Relaxed structures: BAsO4

Biaxial strain was applied to BAsO4 in the (110) plane. Positive strain is tensile. The atoms and the rest of the lattice relaxed, so that the only stress is the imposed one.

BAsO4 (I-4), relaxed in LDA (CP2K):
{"group": "I-4", "cell": {"a": 4.419, "c": 6.748}, "sites": [["As", "2a", 0, 0, 0], ["B", "2d", 0, 0.5, 0.75], ["O", "8g", 0.169, 0.2787, 0.8674]]}

BAsO4 (I-4), +1% biaxial strain in the (110) plane, relaxed in PBEsol (VASP):
{"group": "C2", "cell": {"a": 6.355, "b": 6.877, "c": 4.531, "beta": 134.53}, "sites": [["As", "2a", 0, 0.0007, 0], ["B", "2b", 0, 0.7504, 0.5], ["O", "4c", 0.1575, 0.8663, 0.8789], ["O", "4c", 0.2246, 0.6332, 0.5663]]}

BAsO4 (I-4), +1% biaxial strain in the (110) plane, relaxed in LDA (CP2K):
{"group": "C2", "cell": {"a": 6.204, "b": 6.815, "c": 4.425, "beta": 134.5}, "sites": [["As", "2a", 0, 0.0008, 0], ["B", "2b", 0, 0.7504, 0.5], ["O", "4c", 0.1664, 0.8668, 0.8867], ["O", "4c", 0.2237, 0.6326, 0.5565]]}

BAsO4 (I-4), +2% biaxial strain in the (110) plane, relaxed in PBEsol (VASP):
{"group": "C2", "cell": {"a": 6.314, "b": 6.945, "c": 4.539, "beta": 134.06}, "sites": [["As", "2a", 0, 0.9986, 0], ["B", "2b", 0, 0.7493, 0.5], ["O", "4c", 0.156, 0.8668, 0.4292], ["O", "4c", 0.2206, 0.6342, 0.8751]]}

BAsO4 (I-4), +2% biaxial strain in the (110) plane, relaxed in LDA (CP2K):
{"group": "C2", "cell": {"a": 6.158, "b": 6.883, "c": 4.431, "beta": 134.0}, "sites": [["As", "2a", 0, 0.0015, 0], ["B", "2b", 0, 0.7508, 0.5], ["O", "4c", 0.1639, 0.8663, 0.883], ["O", "4c", 0.2261, 0.6326, 0.5608]]}

BAsO4 (I-4), +3% biaxial strain in the (110) plane, relaxed in PBEsol (VASP):
{"group": "C2", "cell": {"a": 6.274, "b": 7.013, "c": 4.548, "beta": 133.59}, "sites": [["As", "2a", 0, 0.998, 0], ["B", "2b", 0, 0.7489, 0.5], ["O", "4c", 0.1537, 0.8668, 0.4247], ["O", "4c", 0.2198, 0.6347, 0.8714]]}

BAsO4 (I-4), +3% biaxial strain in the (110) plane, relaxed in LDA (CP2K):
{"group": "C2", "cell": {"a": 6.115, "b": 6.95, "c": 4.439, "beta": 133.52}, "sites": [["As", "2a", 0, 0.0021, 0], ["B", "2b", 0, 0.7511, 0.5], ["O", "4c", 0.1611, 0.8657, 0.8794], ["O", "4c", 0.2285, 0.6327, 0.5651]]}

BAsO4 (I-4), +3% biaxial strain in the (110) plane, other dimensions held, relaxed in PBEsol (VASP):
{"group": "C2", "cell": {"a": 6.397, "b": 7.013, "c": 4.592, "beta": 134.15}, "sites": [["As", "2a", 0, 0.9988, 0], ["B", "2b", 0, 0.7494, 0.5], ["O", "4c", 0.1485, 0.8666, 0.421], ["O", "4c", 0.2222, 0.6343, 0.8694]]}

BAsO4 (I-4), +3% biaxial strain in the (110) plane, other dimensions held, relaxed in LDA (CP2K):
{"group": "C2", "cell": {"a": 6.25, "b": 6.95, "c": 4.486, "beta": 134.15}, "sites": [["As", "2a", 0, 0.0012, 0], ["B", "2b", 0, 0.7506, 0.5], ["O", "4c", 0.1565, 0.8662, 0.8774], ["O", "4c", 0.2267, 0.6329, 0.569]]}
